Relaxed structures: PbSnSe3

In PbSnSe3, a fraction x of the Pb atoms was replaced by Sr. Every composition used one cell of 15 atoms with 3 of these sites, and the atoms and the lattice relaxed.

PbSnSe3 (C2), relaxed in PBEsol (VASP):
{"group": "C2", "cell": {"a": 5.489, "b": 10.074, "c": 5.512, "beta": 90.06}, "sites": [["Pb", "2a", 0, 0.1586, 0], ["Se", "2a", 0, 0.4518, 0], ["Se", "4c", 0.2449, 0.703, 0.4998], ["Sn", "2b", 0, 0.4498, 0.5]]}

SrSnSe3 (C2), relaxed in PBEsol (VASP):
{"group": "C2", "cell": {"a": 5.467, "b": 10.097, "c": 5.548, "beta": 90.01}, "sites": [["Se", "2a", 0, 0.5356, 0], ["Se", "4c", 0.2457, 0.2942, 0.4999], ["Sn", "2b", 0, 0.5541, 0.5], ["Sr", "2a", 0, 0.8558, 0]]}
